Relaxed structures: Mo2STe3

One point defect at a time was put into Mo2STe3: S vacancy; Mo vacancy (next to 6 Te); Mo vacancy (next to 3 S and 3 Te). The perfect cell has 24 atoms. Its lattice was held, and the atoms relaxed.

A neutral Mo vacancy (next to 6 Te) in Mo2STe3 (P3m1), 24-atom cell, relaxed in rev-vdW-DF2 (VASP):
{"group": "P3m1", "cell": {"a": 6.878, "c": 13.611}, "sites": [["Mo", "1c", "2/3", "1/3", 0.2688], ["Mo", "3d", 0.1666, 0.3332, 0.2682], ["Mo", "3d", 0.5082, 0.0164, 0.7417], ["S", "1a", 0, 0, 0.3743], ["S", "3d", 0.0009, 0.5005, 0.3748], ["Te", "1a", 0, 0, 0.1299], ["Te", "1c", "2/3", "1/3", 0.6], ["Te", "1c", "2/3", "1/3", 0.8827], ["Te", "3d", 0.1596, 0.3193, 0.6112], ["Te", "3d", 0.1619, 0.3239, 0.8743], ["Te", "3d", 0.5, 0.0001, 0.1301]]}
